Orthorhombic PdPtS4 from first principles

PdPtS4 was derived from PdSe2 (Pbca) by making a 2 + 2 superlattice of Pd and Pt (100) planes, then replacing Se by S.

Method
We optimised the atoms and lattice with plane-wave r2SCAN in VASP, keeping the symmetry. For comparison we relaxed it with PBEsol (VASP).

Computing times, on virtual CPUs of a shared Intel Xeon server
Method | k-points | One run
r2SCAN (VASP) | 5×5×3 | not given
r2SCAN (GPAW) | 5×5×3 | 27 min on 8 CPUs
PBEsol (VASP) | 5×5×3 | not given
r2SCAN-L (VASP) | 5×5×3 | not given
One run is the wall time to compute the 24-atom cell from scratch, at fixed geometry with those k-points, plus any analysis of its bands, orbitals and charges, which differs between methods.

A machine-learned potential finds that this structure, once disturbed, distorts and gains at least 181 meV per atom. The formation energy's elemental references include the S8 molecule. The density of states is a broadened average over interpolated bands, and can be 20% or more from the value at the Fermi level itself.

Structure
data_PdPtS4
_symmetry_space_group_name_H-M 'Pca21'
_symmetry_Int_Tables_number 29
_cell_length_a 5.921
_cell_length_b 11.638
_cell_length_c 5.955
_cell_angle_alpha 90
_cell_angle_beta 90
_cell_angle_gamma 90
loop_
_atom_site_label
_atom_site_fract_x
_atom_site_fract_y
_atom_site_fract_z
S1 0.6539 0.1948 0.3554
S2 0.1118 0.3208 0.399
S3 0.1333 0.0634 0.1496
S4 0.087 0.5743 0.0884
Pt1 0.5029 0.1185 0.0196
Pd1 0.0054 0.6239 0.4881

Properties
Property | Method and value
Formation energy (eV/atom) | r2SCAN gives −0.191, PBEsol gives −0.228
Volume per atom (Å³) | r2SCAN gives 17.10, PBEsol gives 16.53
Density of states within 0.4 eV of E_F (states/eV per atom) | r2SCAN gives 0.63, PBEsol gives 0.65

It has no band gap in r2SCAN, and the states at the Fermi level are mainly S p, Pd d and Pt d. The machine-learned potential MACE-MPA-0 has no result, as its cell changes shape by over a third as it relaxes.